Trigonal Cu3InGa2S3Se3 from first principles

Cu3InGa2S3Se3 was modelled from CuInSSe (P3m1; itself made from CdSe by substitution) by replacing 66.7% of the In by Ga in an ordered pattern.

How was it computed?
The geometry is from PBEsol (VASP, 500 eV cutoff) under symmetry constraints. Single-point runs followed with r2SCAN (VASP). Values from the machine-learned potential PET-MAD-S 1.6 follow a separate relaxation.

Computing times, on virtual CPUs of a shared server
Method | k-points | One run
PBEsol (VASP) | 5×6×6 | 4.2 min on 2 CPUs
r2SCAN (VASP) | 5×6×6 | 6.5 min on 8 CPUs
PET-MAD-S 1.6 | n/a | under 1 s on 1 CPU
One run is the wall time to compute the 12-atom cell from scratch, at fixed geometry with those k-points, plus any analysis of its bands, orbitals and charges, which differs between methods.

The density of states is a broadened average over interpolated bands, and can be 20% or more from the value at the Fermi level itself. The formation energy's elemental references include the S8 molecule.

Where are the atoms?
{"space_group": "P31m (No. 157)", "abc_angstrom": [6.759, 6.759, 6.363], "angles": [90, 90, 120], "sites": [["S", "3c", 0, 0.3566, 0.3534], ["Cu", "3c", 0, 0.34, 0.9961], ["Se", "2b", 0.3333, 0.6667, 0.8779], ["Se", "1a", 0, 0, 0.9161], ["Ga", "2b", 0.3333, 0.6667, 0.509], ["In", "1a", 0, 0, 0.5168]]}

What does the calculation predict?
Property | Method and value
Formation energy (eV/atom) | PBEsol gives −0.403, PET-MAD-S 1.6 gives −0.521
Volume per atom (Å³) | PBEsol gives 20.98, PET-MAD-S 1.6 gives 21.34
Bulk modulus (GPa) | PET-MAD-S 1.6 gives 67
Density of states within 0.4 eV of E_F (states/eV per atom) | PBEsol gives 0.26, r2SCAN gives 0.22

It has no band gap in PBEsol, and the states at the Fermi level are mainly Cu d and Se p.

What is known of its stability?
At 0 K, PET-MAD-S 1.6 finds no imaginary vibration at the zone centre. Its PBEsol energy of mixing from CuInSSe and CuGaSSe in the P3m1 structure is −6 meV/atom.